Relaxed structures: MgCu2O3

Shear strain was applied to MgCu2O3 between [001] and [010]. The strain is the decrease of the right angle between them, in hundredths of a radian. Only the atoms relaxed in the strained cells.

MgCu2O3 (Pmmn), relaxed in r2SCAN (VASP):
{"group": "Pmmn", "origin": 2, "cell": {"a": 4.027, "b": 9.331, "c": 3.163}, "sites": [["Cu", "4e", 0.25, 0.5869, 0.8385], ["Mg", "2a", 0.25, 0.25, 0.6203], ["O", "2b", 0.25, 0.75, 0.4766], ["O", "4e", 0.25, 0.097, 0.1176]]}

MgCu2O3 (Pmmn), relaxed in LDA (SIESTA):
{"group": "Pmmn", "origin": 2, "cell": {"a": 4.022, "b": 9.039, "c": 3.078}, "sites": [["Cu", "4e", 0.25, 0.5847, 0.806], ["Mg", "2a", 0.25, 0.25, 0.663], ["O", "2b", 0.25, 0.75, 0.4233], ["O", "4e", 0.25, 0.0923, 0.1571]]}

MgCu2O3 (Pmmn), +2.25% shear strain between [001] and [010], relaxed in r2SCAN (VASP):
{"group": "P2_1/m", "cell": {"a": 3.164, "b": 4.026, "c": 9.331, "beta": 91.29}, "sites": [["Cu", "2e", 0.1589, 0.25, 0.5879], ["Cu", "2e", 0.1632, 0.25, 0.914], ["Mg", "2e", 0.38, 0.25, 0.249], ["O", "2e", 0.1134, 0.75, 0.5986], ["O", "2e", 0.1211, 0.75, 0.9046], ["O", "2e", 0.477, 0.75, 0.2473]]}

MgCu2O3 (Pmmn), +2.25% shear strain between [001] and [010], relaxed in PBEsol (VASP):
{"group": "P2_1/m", "cell": {"a": 3.177, "b": 4.023, "c": 9.316, "beta": 91.29}, "sites": [["Cu", "2e", 0.1599, 0.25, 0.5874], ["Cu", "2e", 0.1651, 0.25, 0.9146], ["Mg", "2e", 0.378, 0.25, 0.2491], ["O", "2e", 0.1125, 0.75, 0.598], ["O", "2e", 0.1201, 0.75, 0.9054], ["O", "2e", 0.485, 0.75, 0.2473]]}

MgCu2O3 (Pmmn), +2.25% shear strain between [001] and [010], relaxed in LDA (SIESTA):
{"group": "P2_1/m", "cell": {"a": 3.078, "b": 4.022, "c": 9.041, "beta": 91.29}, "sites": [["Cu", "2e", 0.1922, 0.25, 0.586], ["Cu", "2e", 0.1959, 0.25, 0.9165], ["Mg", "2e", 0.3368, 0.25, 0.2491], ["O", "2e", 0.1522, 0.75, 0.5942], ["O", "2e", 0.1618, 0.75, 0.9095], ["O", "2e", 0.4229, 0.75, 0.2471]]}

MgCu2O3 (Pmmn), +4.5% shear strain between [001] and [010], relaxed in r2SCAN (VASP):
{"group": "P2_1/m", "cell": {"a": 3.164, "b": 4.026, "c": 9.333, "beta": 92.58}, "sites": [["Cu", "2e", 0.1567, 0.25, 0.5888], ["Cu", "2e", 0.1653, 0.25, 0.9149], ["Mg", "2e", 0.38, 0.25, 0.248], ["O", "2e", 0.109, 0.75, 0.6003], ["O", "2e", 0.1248, 0.75, 0.9063], ["O", "2e", 0.477, 0.75, 0.2446]]}

MgCu2O3 (Pmmn), +4.5% shear strain between [001] and [010], relaxed in PBEsol (VASP):
{"group": "P2_1/m", "cell": {"a": 3.178, "b": 4.023, "c": 9.318, "beta": 92.58}, "sites": [["Cu", "2e", 0.1575, 0.25, 0.5884], ["Cu", "2e", 0.1675, 0.25, 0.9157], ["Mg", "2e", 0.3776, 0.25, 0.2482], ["O", "2e", 0.1086, 0.75, 0.5996], ["O", "2e", 0.1237, 0.75, 0.9072], ["O", "2e", 0.4849, 0.75, 0.2445]]}

MgCu2O3 (Pmmn), +4.5% shear strain between [001] and [010], relaxed in LDA (SIESTA):
{"group": "P2_1/m", "cell": {"a": 3.079, "b": 4.022, "c": 9.042, "beta": 92.58}, "sites": [["Cu", "2e", 0.1897, 0.25, 0.5873], ["Cu", "2e", 0.1974, 0.25, 0.9177], ["Mg", "2e", 0.3367, 0.25, 0.2483], ["O", "2e", 0.1469, 0.75, 0.5961], ["O", "2e", 0.1664, 0.75, 0.9113], ["O", "2e", 0.4223, 0.75, 0.2442]]}

MgCu2O3 (Pmmn), +6.75% shear strain between [001] and [010], relaxed in r2SCAN (VASP):
{"group": "P2_1/m", "cell": {"a": 3.165, "b": 4.026, "c": 9.335, "beta": 93.87}, "sites": [["Cu", "2e", 0.1551, 0.25, 0.5896], ["Cu", "2e", 0.1684, 0.25, 0.9159], ["Mg", "2e", 0.379, 0.25, 0.247], ["O", "2e", 0.1051, 0.75, 0.6017], ["O", "2e", 0.1288, 0.75, 0.9081], ["O", "2e", 0.476, 0.75, 0.242]]}

MgCu2O3 (Pmmn), +6.75% shear strain between [001] and [010], relaxed in PBEsol (VASP):
{"group": "P2_1/m", "cell": {"a": 3.179, "b": 4.023, "c": 9.321, "beta": 93.87}, "sites": [["Cu", "2e", 0.1552, 0.25, 0.5894], ["Cu", "2e", 0.1702, 0.25, 0.9168], ["Mg", "2e", 0.3765, 0.25, 0.2475], ["O", "2e", 0.1049, 0.75, 0.6011], ["O", "2e", 0.1275, 0.75, 0.909], ["O", "2e", 0.4843, 0.75, 0.2417]]}

MgCu2O3 (Pmmn), +6.75% shear strain between [001] and [010], relaxed in LDA (SIESTA):
{"group": "P2_1/m", "cell": {"a": 3.08, "b": 4.022, "c": 9.045, "beta": 93.87}, "sites": [["Cu", "2e", 0.1867, 0.25, 0.5887], ["Cu", "2e", 0.1985, 0.25, 0.9187], ["Mg", "2e", 0.3364, 0.25, 0.2476], ["O", "2e", 0.1415, 0.75, 0.5981], ["O", "2e", 0.1709, 0.75, 0.9131], ["O", "2e", 0.4213, 0.75, 0.2413]]}
